Relaxed structures: Zr5AgSb3

A uniaxial stress strained Zr5AgSb3 along [11-20]. Positive strain is tensile. Indices refer to the conventional cell of the ordered crystal (P63/mcm). The atoms and the rest of the lattice relaxed, so that the only stress is the imposed one.

Zr5AgSb3 (P63/mcm), relaxed in PBE (VASP):
{"group": "P6_3/mcm", "cell": {"a": 8.727, "c": 5.898}, "sites": [["Ag", "2b", 0, 0, 0], ["Sb", "6g", 0, 0.3793, 0.25], ["Zr", "4d", "1/3", "2/3", 0], ["Zr", "6g", 0, 0.2804, 0.75]]}

Zr5AgSb3 (P63/mcm), -1.6% uniaxial strain along [11-20], relaxed in PBE (VASP):
{"group": "Cmcm", "cell": {"a": 15.198, "b": 8.588, "c": 5.915}, "sites": [["Ag", "4a", 0, 0, 0], ["Sb", "4c", 0, 0.3784, 0.25], ["Sb", "8g", 0.1898, 0.1898, 0.75], ["Zr", "4c", 0, 0.2798, 0.75], ["Zr", "8e", 0.1659, 0.5, 0], ["Zr", "8g", 0.1403, 0.1407, 0.25]]}

Zr5AgSb3 (P63/mcm), -0.8% uniaxial strain along [11-20], relaxed in PBE (VASP):
{"group": "Cmcm", "cell": {"a": 15.157, "b": 8.657, "c": 5.906}, "sites": [["Ag", "4a", 0, 0, 0], ["Sb", "4c", 0, 0.3789, 0.25], ["Sb", "8g", 0.1897, 0.1897, 0.75], ["Zr", "4c", 0, 0.2801, 0.75], ["Zr", "8e", 0.1663, 0.5, 0], ["Zr", "8g", 0.1403, 0.1404, 0.25]]}

Zr5AgSb3 (P63/mcm), +0.8% uniaxial strain along [11-20], relaxed in PBE (VASP):
{"group": "Cmcm", "cell": {"a": 15.076, "b": 8.797, "c": 5.89}, "sites": [["Ag", "4a", 0, 0, 0], ["Sb", "4c", 0, 0.3797, 0.75], ["Sb", "8g", 0.1896, 0.1895, 0.25], ["Zr", "4c", 0, 0.2807, 0.25], ["Zr", "8e", 0.1671, 0.5, 0], ["Zr", "8g", 0.1401, 0.1401, 0.75]]}

Zr5AgSb3 (P63/mcm), +1.6% uniaxial strain along [11-20], relaxed in PBE (VASP):
{"group": "Cmcm", "cell": {"a": 15.037, "b": 8.867, "c": 5.883}, "sites": [["Ag", "4a", 0, 0, 0], ["Sb", "4c", 0, 0.3801, 0.75], ["Sb", "8g", 0.1896, 0.1894, 0.25], ["Zr", "4c", 0, 0.281, 0.25], ["Zr", "8e", 0.1674, 0.5, 0], ["Zr", "8g", 0.1401, 0.14, 0.75]]}

Zr5AgSb3 (P63/mcm), +1.6% uniaxial strain along [11-20], other dimensions held, relaxed in PBE (VASP):
{"group": "Cmcm", "cell": {"a": 15.116, "b": 8.867, "c": 5.898}, "sites": [["Ag", "4a", 0, 0, 0], ["Sb", "4c", 0, 0.38, 0.75], ["Sb", "8g", 0.1896, 0.1895, 0.25], ["Zr", "4c", 0, 0.2808, 0.25], ["Zr", "8e", 0.1673, 0.5, 0], ["Zr", "8g", 0.1401, 0.14, 0.75]]}
